Relaxed structures: Ba2ZrTiO6

One point defect at a time was put into Ba2ZrTiO6: O vacancy; Ba interstitial. The perfect cell has 30 atoms. Its lattice was held, and the atoms relaxed.

A neutral O vacancy in Ba2ZrTiO6 (Fm-3m), 30-atom cell, spin-polarized, relaxed in r2SCAN (VASP):
{"group": "Fmm2", "cell": {"a": 8.196, "b": 24.587, "c": 8.196}, "sites": [["Ba", "8b", 0.25, 0.25, 0.3395], ["Ba", "16e", 0.2494, 0.0855, 0.3393], ["O", "4a", 0, 0, 0.3357], ["O", "8c", 0, 0.0798, 0.0777], ["O", "8c", 0, 0.0845, 0.5994], ["O", "8c", 0, 0.1646, 0.3459], ["O", "8c", 0, 0.1674, 0.8328], ["O", "8c", 0, 0.2477, 0.589], ["O", "8d", 0.2452, 0, 0.0922], ["O", "16e", 0.2434, 0.1664, 0.5895], ["Ti", "4a", 0, 0, 0.1003], ["Ti", "8c", 0, 0.1671, 0.5911], ["Zr", "4a", 0, 0, 0.5801], ["Zr", "8c", 0, 0.1669, 0.0886]]}

A neutral Ba interstitial in Ba2ZrTiO6 (Fm-3m), 30-atom cell, relaxed in r2SCAN (VASP):
{"group": "Immm", "cell": {"a": 5.795, "b": 5.795, "c": 24.587}, "sites": [["Ba", "2c", 0, 0, 0.5], ["Ba", "4i", 0, 0, 0.0818], ["Ba", "4i", 0, 0, 0.2452], ["Ba", "4i", 0, 0, 0.3859], ["O", "4j", 0, 0.5, 0.0877], ["O", "4j", 0, 0.5, 0.2477], ["O", "4j", 0, 0.5, 0.4169], ["O", "8n", 0.2236, 0.2123, 0], ["O", "16o", 0.2416, 0.2541, 0.1709], ["Ti", "2b", 0, 0.5, 0.5], ["Ti", "4j", 0, 0.5, 0.1691], ["Zr", "2d", 0, 0.5, 0], ["Zr", "4j", 0, 0.5, 0.3311]]}

A neutral Ba interstitial in Ba2ZrTiO6 (Fm-3m), 30-atom cell, relaxed in PBE (VASP):
{"group": "Immm", "cell": {"a": 5.828, "b": 5.828, "c": 24.725}, "sites": [["Ba", "2c", 0, 0, 0.5], ["Ba", "4i", 0, 0, 0.0815], ["Ba", "4i", 0, 0, 0.2448], ["Ba", "4i", 0, 0, 0.3857], ["O", "4j", 0, 0.5, 0.0875], ["O", "4j", 0, 0.5, 0.2478], ["O", "4j", 0, 0.5, 0.4169], ["O", "8n", 0.224, 0.2129, 0], ["O", "16o", 0.242, 0.254, 0.1708], ["Ti", "2b", 0, 0.5, 0.5], ["Ti", "4j", 0, 0.5, 0.1691], ["Zr", "2d", 0, 0.5, 0], ["Zr", "4j", 0, 0.5, 0.331]]}
